Relaxed structures: TiNbCN

In TiNbCN, every Ti atom was replaced by Hf or W. Each began in the structure of TiNbCN, and the atoms and the lattice relaxed within its symmetry.

WNbCN (P4/mmm), held on the lattice of TiNbCN, relaxed in PBEsol (VASP):
{"group": "P4/mmm", "cell": {"a": 3.076, "c": 4.327}, "sites": [["C", "1b", 0, 0, 0.5], ["N", "1c", 0.5, 0.5, 0], ["Nb", "1d", 0.5, 0.5, 0.5], ["W", "1a", 0, 0, 0]]}
